Crystal record: BaSrPdPtH8 (Cm)

BaSrPdPtH8 was derived from CaPtH4 (Immm) by replacing 50% of the Pt by Pd in an ordered pattern, then replacing Ca by Ba, then replacing 50% of the Ba by Sr in an ordered pattern.

The geometry is from r2SCAN (our DFT code, 500 eV cutoff) under symmetry constraints. Single-point runs followed with the hybrid HSE06 (VASP). Values from PBEsol (our DFT code) follow a separate relaxation.

Computing times, on virtual CPUs of a shared AMD EPYC server
Method | k-points | One run
r2SCAN (our DFT code) | 6×6×6 | 2.4 min on 1 CPU
PBEsol (our DFT code) | 6×6×6 | 88 s on 1 CPU
MS1 (VASP) | 6×6×6 | not given
LAK (VASP) | 6×6×6 | not given
HSE06 (VASP) | 3×3×3 | not given
DD-RSH-CAM (our DFT code) | 3×3×3 | 70 s on 1 CPU
RPA@r2SCAN (VASP) | n/a | not given
One run is the wall time to compute the 12-atom cell from scratch, at fixed geometry with those k-points, plus any analysis of its bands, orbitals and charges, which differs between methods. One run of DD-RSH-CAM (our DFT code) leaves out the run for its permittivity. The RPA's time for a cell covers about twenty starts of its program, on the primitive cell and several k-meshes, which count as one run.

Spin-orbit coupling is left out of the properties listed below, though the crystal holds Pt.

The crystal is monoclinic (Cm). Its primitive cell in POSCAR format:
BaSrPdPtH8
1.0
2.181 2.5189 3.6321
2.181 -2.5189 3.6321
6.5394 -2.5189 -3.6298
H Sr Ba Pd Pt
8 1 1 1 1
Direct
0.4113 0.1084 0.8405
0.8967 0.1118 0.3131
0.5904 0.8933 0.1609
0.0998 0.888 0.6857
0.4249 0.5836 0.3131
0.9489 0.5707 0.8405
0.5737 0.4141 0.6857
0.0543 0.4294 0.1609
0 0.0013 0.9988
0.4998 0.9991 0.5006
0.2588 0.4961 0.7627
0.7415 0.5041 0.2374

Band gap (eV): r2SCAN gives 2.26, HSE06 gives 2.74, PBEsol gives 1.52
Formation energy (eV/atom): r2SCAN gives −0.551, PBEsol gives −0.506
Volume per atom (Å³): r2SCAN gives 13.29, PBEsol gives 12.69
Mean static permittivity: r2SCAN gives 11.4, PBEsol gives 12.5
Bulk modulus (GPa): PBEsol gives 39
Harmonic-mean electron mass (m_e): r2SCAN gives 0.347, PBEsol gives 0.308

In r2SCAN the gap is indirect.

At 0 K, r2SCAN finds no imaginary vibration at the zone centre. The RPA's numerical error is about 5 meV per atom in a crystal with a clear gap and 15 in one without, or at times three times that, so it doesn't resolve smaller differences. In RPA@r2SCAN (VASP), at the r2SCAN geometry, this crystal's formation energy from the elements is −0.472 eV/atom, and its energy of mixing from Ba2PdPtH8 and Sr2PdPtH8 in the C2/m structure is 2.0 meV/atom.